Relaxed structures: LaB4C2

One point defect at a time was put into LaB4C2: B vacancy (5-fold site); La vacancy. The perfect cell has 28 atoms. Its lattice was held, and the atoms relaxed.

LaB4C2 (Amm2), relaxed in PBE (GPAW):
{"group": "Amm2", "cell": {"a": 3.964, "b": 6.003, "c": 5.675}, "sites": [["B", "4c", 0.2162, 0, 0.5345], ["B", "4e", 0.5, 0.1552, 0.3436], ["C", "4e", 0.5, 0.2022, 0.6163], ["La", "2a", 0, 0, 0.0112]]}

A neutral B vacancy (5-fold site) in LaB4C2 (Amm2), 28-atom cell, relaxed in PBE (GPAW):
27
Lattice="-3.9644 0 -5.6755 3.9644 0 -5.6755 -3.9644 -6.0027 0" pbc="T T T"
B -2.03 -5.084 -9.396
B 0.783 0 -8.295
B -0.942 0 -8.247
C -2.13 -4.761 -7.87
C -1.796 -1.348 -7.913
B -5.894 -3.935 -6.591
B -2.009 -3.931 -6.556
B -1.93 -2.067 -6.591
B 1.956 -2.071 -6.556
La -3.907 0 -5.726
La 0.041 0 -5.621
B -4.812 -2.96 -5.453
B -3.068 -2.973 -5.457
B -0.848 -3.043 -5.453
B 0.896 -3.029 -5.457
C -5.914 -4.238 -5.036
C -1.954 -4.236 -5.014
C -1.95 -1.765 -5.036
C 2.011 -1.767 -5.014
B -2.033 -5.126 -3.706
B -2.03 -0.919 -3.72
B 1.932 -0.877 -3.706
La -3.947 -3.252 -2.747
La 0.018 -2.751 -2.747
B -0.981 0 -2.58
C -1.796 -4.655 -2.238
C -2.13 -1.242 -2.194

A neutral La vacancy in LaB4C2 (Amm2), 28-atom cell, relaxed in PBE (GPAW):
{"group": "Fmm2", "cell": {"a": 7.929, "b": 12.005, "c": 11.351}, "sites": [["B", "8d", 0.1098, 0, 0.2325], ["B", "8d", 0.1103, 0, 0.725], ["B", "16e", 0.1097, 0.2474, 0.4792], ["B", "16e", 0.2472, 0.0743, 0.3313], ["B", "16e", 0.2497, 0.1716, 0.5774], ["C", "16e", 0.2472, 0.1476, 0.944], ["C", "16e", 0.2495, 0.1025, 0.1944], ["La", "4a", 0, 0, 0.9953], ["La", "8c", 0, 0.2462, 0.7454]]}
